Relaxed structures: Ni5PtB6

In Ni5PtB6, every Pt atom was replaced by Cu or Pd. Each began in the structure of Ni5PtB6, and the atoms and the lattice relaxed within its symmetry.

Ni5PtB6 (Cm), relaxed in MS0 (VASP):
{"group": "Cm", "cell": {"a": 4.823, "b": 8.347, "c": 5.629, "beta": 106.66}, "sites": [["B", "2a", 0.1831, 0.5, 0.0711], ["B", "2a", 0.4705, 0.5, 0.9156], ["B", "4b", 0.1945, 0.1707, 0.0712], ["B", "4b", 0.4749, 0.1671, 0.9239], ["Ni", "2a", 0.0638, 0.5, 0.6983], ["Ni", "4b", 0.0662, 0.167, 0.698], ["Ni", "4b", 0.1021, 0.3334, 0.3041], ["Pt", "2a", 0.1073, 0, 0.3205]]}

Ni5PtB6 (Cm), relaxed in HSE06 (our DFT code):
{"group": "Cm", "cell": {"a": 4.827, "b": 8.36, "c": 5.651, "beta": 106.32}, "sites": [["B", "2a", 0.1822, 0.5, 0.0752], ["B", "2a", 0.4705, 0.5, 0.914], ["B", "4b", 0.1961, 0.1717, 0.0754], ["B", "4b", 0.4739, 0.167, 0.9188], ["Ni", "2a", 0.0674, 0.5, 0.7033], ["Ni", "4b", 0.0703, 0.1666, 0.7037], ["Ni", "4b", 0.0976, 0.3333, 0.297], ["Pt", "2a", 0.1042, 0, 0.3179]]}

CuNi5B6 (Cm), relaxed in PBEsol (our DFT code):
{"group": "Cm", "cell": {"a": 4.775, "b": 8.261, "c": 5.527, "beta": 106.74}, "sites": [["B", "2a", 0.19, 0.5, 0.0761], ["B", "2a", 0.4752, 0.5, 0.9193], ["B", "4b", 0.1931, 0.1688, 0.0757], ["B", "4b", 0.4717, 0.1654, 0.9188], ["Cu", "2a", 0.1088, 0, 0.3246], ["Ni", "2a", 0.0697, 0.5, 0.6946], ["Ni", "4b", 0.0626, 0.1687, 0.6946], ["Ni", "4b", 0.1008, 0.3333, 0.3037]]}

CuNi5B6 (Cm), relaxed in r2SCAN+rVV10 (our DFT code):
{"group": "Cm", "cell": {"a": 4.792, "b": 8.29, "c": 5.521, "beta": 106.81}, "sites": [["B", "2a", 0.1914, 0.5, 0.0799], ["B", "2a", 0.4776, 0.5, 0.9245], ["B", "4b", 0.1948, 0.1656, 0.0812], ["B", "4b", 0.4734, 0.1689, 0.9248], ["Cu", "2a", 0.058, 0.5, 0.6754], ["Ni", "2a", 0.0967, 0, 0.3048], ["Ni", "4b", 0.066, 0.1668, 0.697], ["Ni", "4b", 0.1039, 0.3315, 0.3048]]}

CuNi5B6 (Cm), relaxed in HSE06 (our DFT code):
{"group": "Cm", "cell": {"a": 4.783, "b": 8.271, "c": 5.559, "beta": 106.7}, "sites": [["B", "2a", 0.1917, 0.5, 0.0806], ["B", "2a", 0.4783, 0.5, 0.9243], ["B", "4b", 0.1956, 0.1656, 0.0832], ["B", "4b", 0.4729, 0.1694, 0.9246], ["Cu", "2a", 0.0573, 0.5, 0.6735], ["Ni", "2a", 0.0961, 0, 0.3023], ["Ni", "4b", 0.0667, 0.1668, 0.6997], ["Ni", "4b", 0.1032, 0.3318, 0.3022]]}

Ni5PdB6 (Cm), relaxed in PBEsol (our DFT code):
{"group": "Cm", "cell": {"a": 4.806, "b": 8.33, "c": 5.628, "beta": 106.47}, "sites": [["B", "2a", 0.1926, 0.5, 0.0868], ["B", "2a", 0.4814, 0.5, 0.9259], ["B", "4b", 0.1942, 0.1654, 0.0795], ["B", "4b", 0.4727, 0.1709, 0.926], ["Ni", "2a", 0.0944, 0, 0.2994], ["Ni", "4b", 0.0671, 0.1663, 0.699], ["Ni", "4b", 0.1019, 0.3292, 0.2996], ["Pd", "2a", 0.0597, 0.5, 0.6796]]}

Ni5PdB6 (Cm), relaxed in r2SCAN+rVV10 (our DFT code):
{"group": "Cm", "cell": {"a": 4.821, "b": 8.359, "c": 5.625, "beta": 106.52}, "sites": [["B", "2a", 0.1927, 0.5, 0.087], ["B", "2a", 0.482, 0.5, 0.9264], ["B", "4b", 0.1939, 0.1655, 0.0791], ["B", "4b", 0.4728, 0.1708, 0.9267], ["Ni", "2a", 0.0938, 0, 0.2986], ["Ni", "4b", 0.0675, 0.1664, 0.6999], ["Ni", "4b", 0.1017, 0.329, 0.2989], ["Pd", "2a", 0.0596, 0.5, 0.6787]]}

Ni5PdB6 (Cm), relaxed in MS0 (VASP):
{"group": "Cm", "cell": {"a": 4.812, "b": 8.33, "c": 5.632, "beta": 106.68}, "sites": [["B", "2a", 0.1931, 0.5, 0.0836], ["B", "2a", 0.4815, 0.5, 0.9291], ["B", "4b", 0.193, 0.1659, 0.0757], ["B", "4b", 0.4734, 0.1701, 0.9293], ["Ni", "2a", 0.0979, 0, 0.3018], ["Ni", "4b", 0.0645, 0.1665, 0.696], ["Ni", "4b", 0.1036, 0.33, 0.3023], ["Pd", "2a", 0.0584, 0.5, 0.6788]]}

Ni5PdB6 (Cm), relaxed in HSE06 (our DFT code):
{"group": "Cm", "cell": {"a": 4.81, "b": 8.335, "c": 5.653, "beta": 106.34}, "sites": [["B", "2a", 0.1933, 0.5, 0.0856], ["B", "2a", 0.4823, 0.5, 0.9254], ["B", "4b", 0.194, 0.166, 0.081], ["B", "4b", 0.472, 0.171, 0.9253], ["Ni", "2a", 0.0945, 0, 0.297], ["Ni", "4b", 0.0687, 0.1664, 0.7026], ["Ni", "4b", 0.0999, 0.3308, 0.297], ["Pd", "2a", 0.0607, 0.5, 0.68]]}
